Computed properties of CdRh2Zn (Fm-3m)

CdRh2Zn was modelled from FeRh2In (Fm-3m) by replacing Fe by Cd, then replacing In by Zn.

How was it computed?
Our DFT code relaxed the cell in r2SCAN, with our DFT code's soft PAW datasets, plane waves to 500 eV, Gaussian smearing of 0.1 eV. A copy was also relaxed with the hybrid HSE06 (our DFT code), PBEsol (our DFT code) and the machine-learned potential PET-OMAD-S.

Computing times, on virtual CPUs of a shared Intel Xeon server
Method | k-points | One run
r2SCAN (our DFT code) | 10×10×10 | 94 s on 1 CPU
r2SCAN (VASP) | 10×10×10 | not given
PBEsol (our DFT code) | 10×10×10 | 47 s on 1 CPU
r2SCAN (our DFT code, second run) | 10×10×10 | 46 s on 1 CPU
mBEEF (VASP) | 10×10×10 | not given
HSE06 (our DFT code) | 8×8×8 | 64 s on 4 CPUs
HISS (our DFT code) | 8×8×8 | 76 s on 4 CPUs
PET-OMAD-S | n/a | 1.1 s on 1 CPU
PBEsol+DMFT (w2dynamics) | 16×16×16 | not given
One run is the wall time to compute the 4-atom cell from scratch, at fixed geometry with those k-points, plus any analysis of its bands, orbitals and charges, which differs between methods. DMFT's k-points and times are for primitive cells, which can have fewer atoms, and one run covers its bands and all the iterations of its loop.

HSE06 tends to make a metal's bands too wide and its moments too large, so a GGA is often nearer to measurement. The density of states is a broadened average over interpolated bands, and can be 20% or more from the value at the Fermi level itself.

Where are the atoms?
The crystal is cubic, Fm-3m (No. 225), with a = 6.195 Å. Its sites are Cd 4a (0, 0, 0); Rh 8c (1/4, 1/4, 1/4); Zn 4b (0, 0, 1/2).

What does the calculation predict?
Formation energy (eV/atom): r2SCAN gives −0.208, HSE06 gives −0.297, PBEsol gives −0.150, PET-OMAD-S gives −0.158
Volume per atom (Å³): r2SCAN gives 14.86, HSE06 gives 14.92, PBEsol gives 14.61, PET-OMAD-S gives 14.61
Bulk modulus (GPa): HSE06 gives 164, PBEsol gives 178, PET-OMAD-S gives 171
Density of states at E_F (states/eV per atom): r2SCAN gives 0.67, HSE06 gives 0.46, PBEsol gives 0.87
Shear modulus (GPa): HSE06 gives 62, PBEsol gives 57, PET-OMAD-S gives 55
Debye temperature from elasticity (K): HSE06 gives 328, PBEsol gives 314, PET-OMAD-S gives 307
Highest phonon at Γ (cm⁻¹): r2SCAN gives 213, HSE06 gives 212, PBEsol gives 219, PET-OMAD-S gives 217

It has no band gap in r2SCAN, and the states at the Fermi level are mainly Rh d. It has none in HSE06 or HISS either. Dynamical mean-field theory (PBEsol+DMFT in w2dynamics; U = 4.5 eV and J = 0.67 eV on Rh d) describes the paramagnet at 600 K. Such results depend on U and J. The paramagnet is a Fermi liquid. It has a mass enhancement of 1.2 and no large unscreened d moment.

What is known of its stability?
At 0 K, r2SCAN finds no imaginary vibration at the zone centre.